Relaxed structures from a DFT study of In2O3 (Ia-3) with Cl on 4.17% of the O sites (1.9×10²¹ cm⁻³); periodic array of neutral dopants, at the undoped r2SCAN lattice

They can include metastable forms, forms that only their symmetry keeps from distorting, and reference structures, such as a clean host or a free molecule. Many lattices were held, and may come from another functional.

A doped cell (1 Cl, 16 In and 23 O atoms), relaxed in r2SCAN on the undoped crystal's lattice:
40
Lattice="-5.0784 5.0784 5.0784 5.0784 -5.0784 5.0784 5.0784 5.0784 -5.0784" pbc="T T T"
In 2.843 5.07 -2.567
O 4.003 3.547 -1.424
O 6.037 1.434 -1.332
O 1.42 1.339 -1.018
O 3.667 6.358 -0.993
In 5.07 4.865 -0.223
In 0.036 0.011 0.004
In 5.096 -0.009 0.019
In 7.582 2.185 0.033
In 2.506 2.859 0.018
In -0.002 5.098 0.06
O 3.657 1.351 0.949
O 1.431 6.413 0.986
O -0.971 1.429 1.332
O 0.962 3.645 1.346
O 4.082 -1.387 1.42
O 1.333 -0.986 1.426
O 6.407 0.977 1.426
O 3.749 4.119 1.373
In 5.093 2.573 2.168
In 0.005 7.594 2.172
In 2.87 0.022 2.497
In 2.225 5.094 2.526
In 0.017 2.509 2.876
In 4.94 -2.391 3.16
O 1.379 0.973 3.637
O 6.394 -0.928 3.709
O 4.215 1.386 3.674
O 6.087 3.638 3.746
O -1.285 4.056 3.702
O 3.725 6.072 3.685
O 1.463 3.761 4.069
O 3.542 -1.247 4.226
In 2.765 2.31 4.851
In -2.505 2.838 5.108
O 3.688 3.77 6.016
O 1.419 -1.294 6.06
Cl 0.816 1.654 6.296
O 3.682 1.003 6.473
In 2.293 -0.075 7.681
